Relaxed structures: LiAlO2

In LiAlO2, every Al atom was replaced by Ga or In. Each began in the structure of LiAlO2, and the atoms and the lattice relaxed within its symmetry.

LiGaO2 (P41212), relaxed in PBEsol (VASP):
{"group": "P4_12_12", "cell": {"a": 5.301, "c": 6.386}, "sites": [["Ga", "4a", 0.1755, 0.1755, 0], ["Li", "4a", 0.1846, 0.1846, 0.5], ["O", "8b", 0.1753, 0.8015, 0.488]]}

LiGaO2 (P41212), held on the lattice of LiAlO2, relaxed in PBEsol (VASP):
{"group": "P4_12_12", "cell": {"a": 5.173, "c": 6.265}, "sites": [["Ga", "4a", 0.1733, 0.1733, 0], ["Li", "4a", 0.185, 0.185, 0.5], ["O", "8b", 0.1831, 0.8054, 0.4916]]}
